Relaxed structures from a DFT study of interstitial Ta in CdS (F-43m)

They can include metastable forms and reference structures, such as a clean host or a free molecule. Learned potentials proposed many of the starting structures, and made any amorphous part.

A periodic cell (Cd64S64Ta, charge +5), relaxed in r2SCAN:
129
Lattice="-11.755 0 11.755 0 11.755 11.755 -11.755 11.755 0" pbc="T T T"
Cd -2.946 2.945 0.004
Cd -0.312 0.312 0.321
Cd -5.596 5.595 0.291
Cd -8.82 8.825 0.454
Cd -2.94 5.885 2.946
Cd -8.81 5.863 3.022
Cd -11.768 8.826 3.023
Cd -5.862 8.809 3.023
Cd -14.7 11.753 2.953
Cd -8.827 11.768 3.024
Cd -11.757 14.699 2.952
S -4.404 4.401 4.41
S -7.35 7.348 4.426
S -10.282 10.279 4.43
S -13.229 13.225 4.415
Cd -5.593 0.285 5.601
Cd -0.283 5.598 5.606
Cd -8.812 3.022 5.863
Cd -11.744 5.885 5.891
Cd -5.876 5.876 5.88
Cd -14.608 8.822 5.862
Cd -8.816 8.814 5.911
Cd -3.022 8.809 5.864
Cd -5.887 11.742 5.892
Cd -11.757 11.756 5.882
Cd -8.823 14.606 5.864
Cd -14.694 14.695 5.894
S -10.289 7.34 7.349
S -7.344 10.284 7.349
S -7.351 4.419 7.355
S -4.422 7.348 7.356
S -13.21 10.277 7.356
S -16.156 13.227 7.409
S -10.28 13.206 7.356
S -13.228 16.155 7.408
Cd -8.817 0.457 8.82
Cd -11.774 3.016 8.831
Cd -5.862 3.022 8.819
Cd -14.614 5.857 8.828
Cd -8.819 5.904 8.823
Cd -3.021 5.863 8.818
Cd -17.161 8.817 8.811
Cd -11.726 8.813 8.821
Cd -5.907 8.817 8.824
Cd -0.453 8.824 8.823
Cd -8.816 11.723 8.822
Cd -14.61 11.769 8.814
Cd -3.017 11.772 8.83
Cd -11.768 14.611 8.814
Cd -5.859 14.612 8.827
Cd -8.811 17.166 8.814
S -10.284 4.416 10.29
S -13.212 7.346 10.286
S -7.346 7.342 10.295
S -10.287 10.282 10.292
S -4.42 10.28 10.289
S -13.224 13.224 10.319
S -7.35 13.208 10.285
S -16.158 16.159 10.321
S -16.103 10.345 10.354
S -19.038 13.278 10.357
S -10.344 16.103 10.351
S -13.278 19.039 10.352
Cd -8.818 8.815 11.734
Cd -11.743 11.74 11.748
Cd -8.829 3.013 11.78
Cd -11.758 5.876 11.762
Cd -5.889 5.888 11.754
Cd -14.615 8.805 11.775
Cd -3.013 8.827 11.778
Cd -17.585 11.8 11.807
Cd -5.877 11.757 11.763
Cd -8.807 14.614 11.773
Cd -14.692 14.694 11.77
Cd -11.796 17.589 11.804
S -13.229 4.403 13.236
S -10.282 7.345 13.218
S -16.16 7.391 13.234
S -13.227 10.307 13.23
S -7.349 10.277 13.217
S -21.998 13.23 13.246
S -16.143 13.239 13.247
S -10.312 13.225 13.228
S -4.407 13.225 13.236
S -13.237 16.145 13.244
S -19.075 16.153 13.234
S -7.394 16.157 13.232
S -16.155 19.073 13.233
S -13.232 21.996 13.243
S -19.038 10.347 13.289
S -10.344 19.04 13.286
Cd -8.825 5.856 14.618
Cd -11.772 8.806 14.616
Cd -5.855 8.824 14.619
Cd -8.809 11.771 14.614
Cd -14.693 11.762 14.696
Cd -17.621 14.691 14.7
Cd -11.763 14.694 14.694
Cd -5.888 14.695 14.7
Cd -14.691 17.621 14.698
S -10.35 10.346 16.104
S -13.241 13.239 16.145
S -16.143 16.142 16.148
S -19.036 19.032 16.103
S -13.228 7.396 16.164
S -16.16 10.31 16.162
S -19.074 13.22 16.163
S -7.401 13.225 16.162
S -21.99 16.163 16.178
S -10.313 16.158 16.16
S -13.222 19.072 16.162
S -16.159 21.995 16.169
Cd -8.809 8.818 17.163
Cd -11.801 11.802 17.586
Cd -14.693 14.692 17.623
Cd -17.584 17.584 17.587
S -13.283 10.348 19.038
S -10.35 13.28 19.04
S -19.034 16.096 19.037
S -16.099 19.031 19.038
S -16.159 13.224 19.077
S -13.228 16.155 19.078
S -21.888 19.24 19.244
S -19.239 21.889 19.241
Ta -20.563 20.564 20.561
S -19.245 19.244 21.887
S -21.883 21.881 21.888
S -13.235 13.23 22.005
S -16.166 16.161 22

A periodic cell (Cd64S64Ta, charge +2, atomic moments summing to 0.7 μB), relaxed in r2SCAN:
129
Lattice="-11.755 0 11.755 0 11.755 11.755 -11.755 11.755 0" pbc="T T T"
Cd -2.9 2.909 0.041
Cd -5.81 5.816 0.089
Cd -8.779 8.781 0.06
Cd -11.727 11.742 0.05
Cd -5.85 2.906 2.973
Cd -2.905 5.847 2.982
Cd -8.798 5.853 2.963
Cd -11.722 8.796 2.973
Cd -5.856 8.802 2.961
Cd -14.645 11.742 2.968
Cd -8.792 11.725 2.973
Cd -11.726 14.657 2.969
S -4.396 4.391 4.433
S -7.334 7.334 4.415
S -10.26 10.262 4.435
S -13.196 13.206 4.452
Cd -0.023 5.819 5.823
Cd -11.731 5.853 5.897
Cd -5.875 5.872 5.885
Cd -14.635 8.78 5.917
Cd -8.793 8.791 5.901
Cd -2.946 8.819 5.882
Cd -11.722 11.724 5.903
Cd -5.856 11.727 5.899
Cd -8.778 14.635 5.917
Cd -14.696 14.669 5.895
S -7.353 4.399 7.341
S -4.401 7.348 7.344
S -16.207 13.195 7.334
S -13.223 16.18 7.338
S -10.279 7.334 7.361
S -13.204 10.271 7.376
S -7.331 10.271 7.364
S -10.266 13.205 7.375
Cd -11.723 2.906 8.843
Cd -5.886 2.947 8.809
Cd -8.81 5.872 8.819
Cd -2.952 5.882 8.809
Cd -11.732 8.801 8.84
Cd -5.866 8.806 8.828
Cd -8.797 11.727 8.839
Cd -2.91 11.727 8.847
Cd -14.686 11.766 8.785
Cd -11.761 14.683 8.781
Cd -14.606 5.816 8.885
Cd -0.044 8.915 8.922
Cd -5.812 14.611 8.882
Cd -17.501 8.737 8.951
Cd -8.675 17.503 8.977
S -19.117 13.195 10.242
S -13.263 13.269 10.24
S -10.262 4.391 10.298
S -13.178 7.324 10.327
S -7.351 7.348 10.294
S -16.163 10.338 10.288
S -10.287 10.288 10.313
S -4.391 10.262 10.305
S -7.329 13.186 10.318
S -16.183 16.178 10.268
S -10.326 16.182 10.264
S -13.218 19.1 10.27
Cd -5.886 5.882 11.743
Cd -14.771 8.754 11.679
Cd -8.812 8.819 11.749
Cd -11.793 11.795 11.703
Cd -14.715 14.716 11.735
Cd -8.765 14.778 11.67
Cd -11.713 5.847 11.789
Cd -5.85 11.728 11.785
Cd -17.666 11.767 11.765
Cd -20.556 14.669 11.753
Cd -11.756 17.659 11.776
Cd -14.676 20.558 11.774
S -10.352 13.391 13.048
S -13.398 10.359 13.052
S -19.076 10.272 13.246
S -16.211 13.27 13.187
S -19.112 16.18 13.226
S -13.262 16.2 13.188
S -16.18 19.1 13.232
S -10.27 19.076 13.245
S -13.181 4.388 13.269
S -16.123 7.323 13.272
S -10.276 7.376 13.275
S -7.371 10.28 13.27
S -21.998 13.207 13.254
S -4.383 13.187 13.262
S -7.328 16.126 13.261
S -13.201 22.005 13.25
Cd -12.004 8.82 14.446
Cd -8.814 11.996 14.459
Cd -8.874 5.817 14.671
Cd -5.771 8.916 14.651
Cd -14.748 11.795 14.657
Cd -17.67 14.684 14.689
Cd -11.79 14.73 14.659
Cd -14.675 17.659 14.695
S -10.972 10.977 15.478
S -13.401 13.391 16.097
S -16.187 16.182 16.124
S -13.175 7.376 16.174
S -16.138 10.288 16.162
S -19.075 13.205 16.185
S -7.375 13.177 16.168
S -21.991 16.135 16.214
S -10.294 16.137 16.156
S -13.205 19.076 16.181
S -16.121 22.014 16.219
S -19.004 19.044 16.258
Cd -9.673 9.531 16.774
Cd -5.879 11.733 17.599
Cd -11.991 11.996 17.636
Cd -8.821 14.696 17.628
Cd -14.779 14.778 17.684
Cd -17.473 17.502 17.777
Ta -19.919 19.76 18.282
S -13.18 10.28 19.078
S -16.131 13.186 19.122
S -10.282 13.177 19.074
S -13.189 16.126 19.122
S -19.064 21.831 19.142
S -19.053 16.09 19.154
S -21.945 19.045 19.201
S -16.08 19.061 19.17
Cd -8.852 11.734 20.571
S -13.188 13.188 22.068
S -16.126 16.126 22.079
S -19.036 19.061 22.126
S -21.987 22.014 22.083

A periodic cell (Cd64S64Ta, charge +4, atomic moments summing to 0.7 μB), relaxed in r2SCAN:
129
Lattice="-11.755 0 11.755 0 11.755 11.755 -11.755 11.755 0" pbc="T T T"
Cd -8.825 8.829 0.189
Cd -0.293 0.294 0.272
Cd -5.588 5.59 0.267
Cd -5.877 2.928 2.964
Cd -8.807 5.901 2.972
Cd -2.926 5.876 2.965
Cd -11.737 8.827 2.976
Cd -5.9 8.808 2.973
Cd -8.827 11.738 2.977
Cd -14.709 11.758 2.967
Cd -11.759 14.71 2.968
S -4.407 4.404 4.422
S -7.352 7.35 4.422
S -10.281 10.279 4.424
S -13.227 13.225 4.424
Cd -5.665 0.215 5.705
Cd -0.206 5.674 5.71
Cd -8.813 3.039 5.852
Cd -11.734 5.9 5.875
Cd -5.881 5.882 5.883
Cd -14.598 8.822 5.857
Cd -8.817 8.816 5.905
Cd -3.038 8.813 5.852
Cd -5.901 11.734 5.875
Cd -11.752 11.752 5.885
Cd -8.822 14.6 5.856
Cd -14.693 14.697 5.896
S -7.348 4.423 7.362
S -10.285 7.345 7.354
S -4.424 7.347 7.361
S -13.208 10.282 7.364
S -7.347 10.283 7.353
S -16.15 13.235 7.42
S -10.284 13.206 7.363
S -13.234 16.152 7.418
Cd -8.781 0.44 8.809
Cd -11.765 3.026 8.818
Cd -5.859 3.022 8.832
Cd -14.609 5.872 8.819
Cd -8.818 5.905 8.828
Cd -3.02 5.861 8.831
Cd -11.727 8.815 8.828
Cd -5.905 8.818 8.828
Cd -0.436 8.785 8.807
Cd -17.201 8.859 8.81
Cd -8.815 11.727 8.827
Cd -14.611 11.775 8.832
Cd -3.025 11.765 8.816
Cd -11.773 14.614 8.831
Cd -5.872 14.61 8.817
Cd -8.854 17.205 8.809
S -10.285 4.422 10.296
S -13.206 7.346 10.297
S -7.347 7.346 10.3
S -10.284 10.283 10.3
S -4.424 10.283 10.294
S -13.22 13.221 10.342
S -7.348 13.205 10.295
S -16.166 16.167 10.341
S -16.079 10.344 10.379
S -19.044 13.307 10.378
S -10.342 16.08 10.375
S -13.306 19.046 10.373
Cd -8.815 8.816 11.747
Cd -8.828 3.028 11.801
Cd -11.754 5.878 11.772
Cd -5.896 5.897 11.774
Cd -14.606 8.806 11.798
Cd -3.026 8.829 11.798
Cd -11.736 11.737 11.773
Cd -17.598 11.793 11.808
Cd -5.877 11.754 11.771
Cd -8.805 14.608 11.796
Cd -14.694 14.697 11.787
Cd -11.788 17.603 11.804
S -13.23 4.401 13.233
S -10.282 7.348 13.232
S -16.151 7.376 13.24
S -19.087 10.302 13.22
S -7.349 10.281 13.232
S -22.012 13.237 13.243
S -4.403 13.228 13.233
S -7.377 16.151 13.238
S -10.301 19.088 13.218
S -13.237 22.012 13.241
S -13.212 10.3 13.261
S -16.152 13.237 13.256
S -10.299 13.213 13.259
S -19.088 16.175 13.263
S -13.234 16.154 13.253
S -16.174 19.087 13.261
Cd -8.823 5.883 14.668
Cd -11.751 8.809 14.666
Cd -5.881 8.823 14.666
Cd -14.694 11.765 14.708
Cd -8.808 11.754 14.664
Cd -17.625 14.697 14.71
Cd -11.764 14.696 14.706
Cd -14.694 17.626 14.709
S -16.189 10.295 16.137
S -19.094 13.202 16.141
S -10.295 16.188 16.136
S -13.203 19.093 16.14
S -13.229 7.384 16.184
S -10.322 10.322 16.162
S -13.235 13.235 16.162
S -7.386 13.228 16.184
S -22.003 16.16 16.187
S -16.154 16.155 16.165
S -19.067 19.066 16.167
S -16.161 22.002 16.187
Cd -8.809 8.827 17.368
Cd -11.791 11.794 17.619
Cd -14.695 14.696 17.628
Cd -17.597 17.6 17.625
S -13.304 10.332 19.04
S -10.333 13.303 19.043
S -19.058 16.087 19.047
S -16.088 19.058 19.05
S -16.172 13.217 19.067
S -13.219 16.171 19.068
S -22.033 19.112 19.276
S -19.111 22.035 19.276
Ta -20.575 20.574 20.427
S -19.22 19.219 21.77
S -21.933 21.932 21.768
S -13.239 13.236 21.978
S -16.151 16.149 21.979
Cd -14.696 14.695 23.506

A periodic cell (Cd27S27Ta, charge +3), relaxed in r2SCAN:
55
Lattice="-8.8163 0 8.8163 0 8.8163 8.8163 -8.8163 8.8163 0" pbc="T T T"
Cd -0.077 0.123 0.068
Cd -2.8 2.739 0.14
Cd -0.151 2.735 2.806
Cd -2.878 0.111 2.884
Cd -5.876 3.068 2.91
Cd -8.797 5.921 2.947
Cd -2.956 5.885 2.938
Cd -5.853 8.713 2.897
S -4.4 4.436 4.407
S -7.343 7.351 4.412
S -10.303 10.258 4.489
Cd -11.607 5.955 5.716
Cd -2.912 8.72 5.846
Cd -5.886 0.679 5.885
Cd -8.849 3.072 5.876
Cd -2.914 3.063 5.886
Cd -5.878 5.891 5.879
Cd -8.845 8.716 5.914
Cd -5.883 11.213 5.878
Cd -0.151 5.944 6.038
S -4.409 7.351 7.346
S -7.355 4.44 7.356
S -10.336 7.288 7.379
S -7.429 10.155 7.449
S -10.273 13.23 7.437
S -13.109 10.494 7.479
Cd -8.801 5.886 8.827
Cd -2.955 5.918 8.803
Cd -11.783 8.819 8.802
Cd -5.885 3.07 8.853
Cd -5.902 8.708 8.863
Cd -8.866 11.709 8.868
Cd -6.051 14.745 8.916
S -13.224 7.275 10.213
S -10.287 4.39 10.29
S -10.285 10.195 10.292
S -16.102 10.265 10.274
S -4.474 10.264 10.307
S -13.14 13.233 10.302
S -7.426 13.233 10.27
S -10.288 16.196 10.289
S -7.343 7.272 10.37
Cd -11.709 11.711 11.709
Cd -14.515 14.74 11.662
Cd -8.79 8.814 11.777
S -13.143 10.158 13.131
S -7.47 10.496 13.102
S -10.297 13.239 13.137
S -10.237 7.288 13.203
S -16.087 13.143 13.361
S -13.517 16.281 13.556
Ta -14.696 14.406 14.69
S -15.87 16.269 15.838
S -13.307 13.145 16.025
S -10.274 10.267 16.09

A periodic cell (Cd27S27Ta, charge +1, atomic moments summing to 1.3 μB), relaxed in r2SCAN:
55
Lattice="-8.8163 0 8.8163 0 8.8163 8.8163 -8.8163 8.8163 0" pbc="T T T"
Cd -2.95 5.786 2.874
S -4.303 4.145 4.235
S -7.635 7.671 4.265
S -10.369 10.339 4.313
Cd -5.7 5.63 5.625
Ta -5.796 8.352 5.72
Cd -0.014 5.84 5.846
Cd -9.169 8.887 5.905
Cd -11.78 11.691 5.909
S -7.292 4.395 7.225
S -7.287 10.143 7.219
S -13.25 10.21 7.327
S -10.306 13.184 7.324
S -10.361 7.268 7.353
S -4.333 7.686 7.563
Cd -5.895 2.938 8.716
Cd -8.769 5.825 8.696
Cd -2.949 5.851 8.781
Cd -11.809 8.765 8.806
Cd -8.819 11.7 8.75
Cd -5.926 14.66 8.755
Cd -5.978 8.888 9.099
S -10.258 4.393 10.181
S -13.236 7.243 10.233
S -10.301 10.231 10.234
S -16.19 10.307 10.173
S -13.246 13.184 10.235
S -7.394 13.187 10.239
S -10.311 16.144 10.238
S -7.423 7.267 10.293
S -4.39 10.341 10.303
Cd -14.717 8.791 11.486
Cd -8.844 2.922 11.67
Cd -5.883 5.847 11.721
Cd -8.876 8.766 11.741
Cd -2.967 8.794 11.708
Cd -5.984 11.695 11.714
Cd -11.737 11.751 11.664
Cd -8.864 14.663 11.69
S -10.307 7.244 13.164
S -7.399 10.213 13.186
S -16.214 13.202 13.153
S -10.311 13.184 13.178
S -13.244 16.132 13.173
S -13.342 10.214 13.277
Cd -11.553 8.798 14.643
Cd -5.903 8.781 14.647
Cd -8.79 11.762 14.643
Cd -11.797 14.665 14.631
Cd -14.731 11.891 14.654
S -10.245 10.315 16.121
S -13.232 13.205 16.142
S -16.195 16.126 16.118
Cd -8.842 8.794 17.58
Cd -11.755 11.739 17.585

A periodic cell (Cd27S27Ta, charge +1, atomic moments summing to 1.3 μB), relaxed in r2SCAN:
55
Lattice="-8.8163 0 8.8163 0 8.8163 8.8163 -8.8163 8.8163 0" pbc="T T T"
Cd -2.945 5.822 2.945
Cd -5.869 8.776 2.935
S -4.39 4.325 4.388
S -10.3 10.29 4.387
S -7.441 7.243 4.476
Cd -5.621 5.919 5.831
Cd -14.703 8.797 5.913
Cd -8.797 8.962 5.862
Cd -11.738 11.735 5.904
Cd -8.804 14.666 5.88
Ta -8.667 5.383 6.041
S -10.159 7.243 7.268
S -4.366 7.393 7.375
S -13.202 10.242 7.366
S -7.312 10.287 7.364
S -10.283 13.204 7.354
S -7.056 4.732 7.658
Cd -2.949 5.862 8.806
Cd -11.737 8.782 8.825
Cd -5.866 8.824 8.842
Cd -8.823 11.739 8.805
Cd -14.588 11.675 8.928
Cd -8.836 5.933 9.131
S -10.341 16.241 10.202
S -10.303 4.329 10.318
S -13.206 7.298 10.289
S -16.158 10.238 10.298
S -10.265 10.246 10.289
S -4.43 10.323 10.284
S -13.161 13.209 10.341
S -7.328 13.187 10.255
S -7.289 7.398 10.384
Cd -8.818 14.766 11.477
Cd -2.96 8.86 11.719
Cd -8.85 8.79 11.802
Cd -17.593 11.74 11.777
Cd -11.692 11.736 11.786
Cd -5.942 11.729 11.78
Cd -14.651 14.681 11.784
S -10.359 13.544 13.094
S -10.293 7.269 13.218
S -7.33 10.183 13.218
S -13.211 10.252 13.201
S -16.135 13.204 13.229
S -13.245 16.232 13.204
Cd -11.75 8.77 14.642
Cd -14.672 11.733 14.675
Cd -11.947 14.732 14.695
Cd -8.8 11.504 14.765
S -10.342 10.149 16.184
S -13.215 13.174 16.17
S -16.141 16.105 16.168
Cd -11.729 11.713 17.605
Cd -14.667 14.662 17.622
Cd -17.587 17.615 17.593

A periodic cell (Cd27S27Ta, charge +2, atomic moments summing to 0.7 μB), relaxed in r2SCAN:
55
Lattice="-8.8163 0 8.8163 0 8.8163 8.8163 -8.8163 8.8163 0" pbc="T T T"
Cd -0.082 2.91 2.949
Cd -2.96 5.605 2.94
Cd -6.261 8.9 2.93
S -4.458 4.283 4.427
S -7.406 7.283 4.409
S -10.312 10.215 4.393
Cd -5.887 5.829 5.818
Cd -11.745 11.71 5.836
Cd -8.83 2.969 5.864
Cd -8.871 8.764 5.858
Cd -5.978 11.763 5.886
Cd -8.805 14.647 5.895
Cd -3.018 8.91 6.137
S -7.385 4.438 7.317
S -10.322 7.283 7.319
S -4.443 7.275 7.319
S -7.384 10.223 7.324
S -13.294 10.339 7.28
S -10.309 13.186 7.327
Cd -11.761 8.888 8.532
Cd -5.934 2.974 8.758
Cd -8.887 5.829 8.812
Cd -2.945 5.87 8.8
Cd -5.892 8.76 8.776
Cd -0.049 8.803 8.785
Cd -3.018 11.722 8.816
Cd -8.808 11.753 8.76
Cd -5.956 14.629 8.751
S -10.305 4.293 10.228
S -7.356 7.276 10.223
S -13.421 7.669 10.156
S -4.452 10.215 10.243
S -16.277 10.366 10.196
S -13.278 13.229 10.225
S -7.385 13.19 10.273
S -10.311 16.147 10.252
S -10.418 10.133 10.409
Cd -5.893 5.867 11.737
Cd -2.974 8.79 11.725
Cd -8.476 8.917 11.685
Cd -5.856 11.739 11.683
Cd -11.791 11.939 11.725
Cd -8.874 14.687 11.716
Ta -11.772 8.349 11.754
S -13.157 10.133 13.053
S -16.203 13.196 13.185
S -10.305 13.23 13.228
S -13.267 16.144 13.198
S -10.11 7.723 13.341
S -7.284 10.373 13.256
Cd -5.892 8.803 14.666
Cd -11.82 14.688 14.654
S -13.266 13.18 16.127
S -16.185 16.159 16.144
S -10.278 10.352 16.189

A periodic cell (Cd27S27Ta, charge +2, atomic moments summing to 0.7 μB), relaxed in r2SCAN:
55
Lattice="-8.8163 0 8.8163 0 8.8163 8.8163 -8.8163 8.8163 0" pbc="T T T"
Cd -0.015 2.905 2.901
Cd -2.994 5.86 2.9
Cd -8.896 6.057 3.003
S -4.429 4.265 4.259
S -10.356 10.263 4.322
S -7.321 7.432 4.449
Cd -5.973 5.682 5.667
Cd -2.986 2.903 5.824
Cd -8.915 8.842 5.831
Cd -14.664 8.857 5.987
Cd -8.886 3.044 6.054
S -3.966 6.817 6.816
S -10.295 13.195 7.222
S -10.293 7.348 7.328
S -13.162 10.301 7.413
S -7.416 10.443 7.358
S -7.332 4.495 7.452
Cd -5.528 8.025 8.073
Cd -8.837 0.033 8.82
Cd -14.673 6.016 8.823
Cd -14.669 11.767 8.833
Cd -8.821 12.079 8.794
Cd -11.645 14.589 8.845
Cd -8.937 5.885 8.859
Cd -11.647 8.875 8.852
Ta -6.997 9.579 9.576
S -9.913 10.207 10.23
S -4.802 10.2 10.15
S -10.352 4.346 10.286
S -13.164 7.416 10.279
S -16.158 10.286 10.262
S -13.141 13.176 10.306
S -7.388 13.435 10.326
S -10.375 16.229 10.264
S -7.463 7.382 10.453
Cd -3.07 8.807 11.732
Cd -14.678 8.855 11.722
Cd -11.574 11.717 11.703
Cd -6.115 11.821 11.777
Cd -14.613 14.623 11.786
Cd -8.843 8.823 12.126
S -10.297 7.222 13.227
S -13.136 10.29 13.153
S -16.166 13.177 13.174
S -10.26 13.247 13.241
S -13.289 16.188 13.251
S -7.376 10.367 13.433
Cd -11.652 8.865 14.598
Cd -14.59 11.793 14.57
Cd -17.561 14.675 14.682
Cd -11.785 14.709 14.672
S -13.304 13.272 16.15
S -10.386 10.299 16.232
S -16.203 16.191 16.166
Cd -11.859 11.838 17.589

A periodic cell (Cd27S27Ta, charge +4, atomic moments summing to 0.7 μB), relaxed in r2SCAN:
55
Lattice="-8.8163 0 8.8163 0 8.8163 8.8163 -8.8163 8.8163 0" pbc="T T T"
Cd -0.157 0.162 0.151
Cd -2.792 2.752 0.161
Cd -5.95 5.956 0.247
Cd -2.834 0.139 2.844
Cd -0.165 2.75 2.8
Cd -5.878 3.025 2.939
Cd -5.882 8.741 2.945
Cd -8.784 5.892 2.951
Cd -2.972 5.861 2.958
S -4.41 4.414 4.416
S -7.348 7.33 4.42
S -10.295 10.266 4.485
Cd -11.435 5.947 5.807
Cd -5.87 0.484 5.869
Cd -8.808 3.005 5.883
Cd -2.947 3.018 5.888
Cd -5.88 5.877 5.882
Cd -0.295 5.949 5.938
Cd -2.954 8.747 5.877
Cd -8.806 8.752 5.895
Cd -5.882 11.296 5.876
S -7.346 4.41 7.35
S -4.413 7.329 7.351
S -10.278 7.36 7.42
S -7.411 10.211 7.426
S -13.152 10.383 7.429
S -10.284 13.209 7.404
Cd -5.888 3.008 8.817
Cd -8.788 5.857 8.805
Cd -2.964 5.89 8.799
Cd -5.884 8.749 8.816
Cd -11.75 8.853 8.838
Cd -8.85 11.735 8.85
S -10.288 4.413 10.292
S -13.179 7.353 10.284
S -7.399 7.357 10.297
S -16.114 10.267 10.29
S -10.289 10.274 10.291
S -4.47 10.267 10.302
S -13.175 13.198 10.288
S -7.388 13.213 10.272
S -10.299 16.144 10.302
Cd -5.799 5.948 11.481
Cd -8.833 8.853 11.745
Cd -11.734 11.73 11.735
S -7.418 10.385 13.143
S -10.299 7.362 13.165
S -13.163 10.197 13.156
S -10.27 13.197 13.165
S -16.075 13.252 13.334
S -13.395 16.123 13.428
Ta -14.681 14.521 14.678
S -15.963 16.118 15.93
S -13.302 13.252 16.039
S -10.288 10.27 16.106

A periodic cell (Cd27S27Ta, charge +3), relaxed in r2SCAN:
55
Lattice="-8.8163 0 8.8163 0 8.8163 8.8163 -8.8163 8.8163 0" pbc="T T T"
Cd -2.832 0.117 2.829
Cd -8.698 5.993 2.833
Cd -5.833 2.996 2.897
Cd -2.944 5.877 2.94
S -4.392 4.419 4.392
S -7.303 7.427 4.41
S -10.208 10.313 4.408
Cd -11.632 6.013 5.665
Cd -5.795 0.134 5.791
Cd -8.695 3.033 5.79
Cd -2.9 2.995 5.83
Cd -5.832 5.924 5.828
Cd -9.008 8.635 5.84
Cd -6.63 10.993 6.627
S -7.299 4.478 7.298
S -4.407 7.426 7.301
S -13.154 10.329 7.299
S -10.203 13.222 7.306
S -10.403 7.224 7.403
S -7.966 9.658 7.97
Cd -8.74 0.085 8.732
Cd -5.796 3.032 8.69
Cd -2.834 5.995 8.695
Cd -11.618 2.861 8.839
Cd -8.787 5.864 8.786
Cd -14.779 6.037 8.846
Cd -11.783 8.86 8.786
Cd -5.837 8.637 9.003
Cd -9.012 11.805 9.009
S -13.14 13.316 10.147
S -4.406 10.316 10.209
S -16.071 10.374 10.191
S -7.305 13.222 10.203
S -10.195 16.24 10.197
S -10.28 4.421 10.278
S -13.202 7.346 10.283
S -7.399 7.226 10.402
S -10.404 10.23 10.404
Cd -8.848 2.855 11.611
Cd -5.669 6.009 11.631
Cd -14.778 8.791 11.606
Cd -11.624 11.983 11.619
Cd -8.787 8.86 11.777
S -10.15 13.314 13.139
S -13.137 16.293 13.134
S -10.283 7.347 13.198
S -7.299 10.33 13.152
S -13.193 10.446 13.188
S -15.971 13.236 13.226
Ta -13.922 12.494 13.923
Cd -8.851 6.037 14.775
Cd -11.614 8.796 14.768
S -13.226 13.241 15.972
S -10.194 10.375 16.068
S -16.071 16.251 16.069

A periodic cell (Cd27S27Ta, charge +5), relaxed in HSE06:
55
Lattice="-8.8163 0 8.8163 0 8.8163 8.8163 -8.8163 8.8163 0" pbc="T T T"
Cd -0.185 0.183 0.179
Cd -2.758 2.756 0.173
Cd -5.889 5.898 0.435
Cd -2.745 0.191 2.745
Cd -0.182 2.753 2.754
Cd -5.86 2.974 2.972
Cd -8.785 5.888 2.978
Cd -2.972 5.855 2.977
Cd -5.896 8.782 2.982
S -4.413 4.404 4.42
S -7.342 7.33 4.42
S -10.277 10.275 4.449
Cd -5.876 0.437 5.877
Cd -8.783 2.976 5.89
Cd -2.969 2.974 5.866
Cd -11.33 5.896 5.875
Cd -5.879 5.878 5.879
Cd -0.434 5.896 5.889
Cd -8.78 8.779 5.866
Cd -2.982 8.781 5.89
Cd -5.889 11.336 5.879
S -7.34 4.406 7.341
S -4.415 7.33 7.342
S -10.242 7.393 7.41
S -7.396 10.237 7.402
S -13.169 10.321 7.408
S -10.322 13.17 7.402
Cd -5.895 2.977 8.787
Cd -8.779 5.856 8.782
Cd -2.979 5.888 8.788
Cd -11.727 8.847 8.848
Cd -5.862 8.777 8.78
Cd -8.835 11.737 8.839
S -7.406 7.396 10.245
S -10.286 4.438 10.284
S -13.166 7.395 10.336
S -16.123 10.272 10.291
S -10.29 10.297 10.289
S -4.447 10.277 10.279
S -13.184 13.173 10.258
S -7.393 13.169 10.327
S -10.282 16.116 10.287
Cd -5.881 5.893 11.339
Cd -8.848 8.85 11.723
Cd -11.741 11.741 11.739
S -10.328 7.398 13.167
S -13.181 10.245 13.182
S -7.402 10.319 13.168
S -10.254 13.171 13.184
S -16.009 13.375 13.39
S -13.38 16.001 13.386
Ta -14.703 14.688 14.704
S -13.38 13.371 16.017
S -16.017 16.012 16.024
S -10.289 10.275 16.117

A periodic cell (Cd27S27Ta, charge +4, net moment 1 μB), relaxed in HSE06:
55
Lattice="-8.8163 0 8.8163 0 8.8163 8.8163 -8.8163 8.8163 0" pbc="T T T"
Cd -0.185 0.202 0.173
Cd -2.75 2.767 0.156
Cd -5.89 5.912 0.199
Cd -2.791 0.151 2.826
Cd -0.118 2.824 2.835
Cd -5.855 3.014 2.926
Cd -8.75 5.898 2.936
Cd -2.996 5.871 2.926
Cd -5.882 8.768 2.936
S -4.403 4.415 4.41
S -7.331 7.342 4.412
S -10.269 10.289 4.469
Cd -5.845 0.423 5.856
Cd -8.765 2.994 5.869
Cd -2.962 2.986 5.88
Cd -11.348 5.922 5.864
Cd -5.867 5.888 5.871
Cd -0.398 5.875 5.854
Cd -8.769 8.792 5.879
Cd -2.975 8.783 5.865
Cd -5.894 11.373 5.862
S -7.326 4.417 7.343
S -4.404 7.338 7.342
S -10.214 7.391 7.424
S -7.37 10.233 7.415
S -13.173 10.344 7.418
S -10.324 13.194 7.41
Cd -5.883 3 8.815
Cd -8.753 5.866 8.811
Cd -2.976 5.901 8.81
Cd -5.847 8.776 8.807
Cd -11.72 8.853 8.84
Cd -8.823 11.748 8.831
S -10.273 4.436 10.285
S -13.199 7.371 10.26
S -7.366 7.381 10.287
S -16.128 10.293 10.294
S -10.274 10.3 10.29
S -4.423 10.285 10.284
S -13.184 13.2 10.293
S -7.353 13.217 10.26
S -10.281 16.141 10.293
Cd -5.844 5.912 11.476
Cd -8.829 8.853 11.734
Cd -11.723 11.748 11.749
S -10.338 7.385 13.14
S -7.371 10.35 13.148
S -13.188 10.236 13.159
S -10.224 13.202 13.166
S -16.11 13.269 13.375
S -13.252 16.127 13.376
Ta -14.69 14.699 14.593
S -13.333 13.343 15.929
S -16.055 16.065 15.917
S -10.28 10.287 16.089
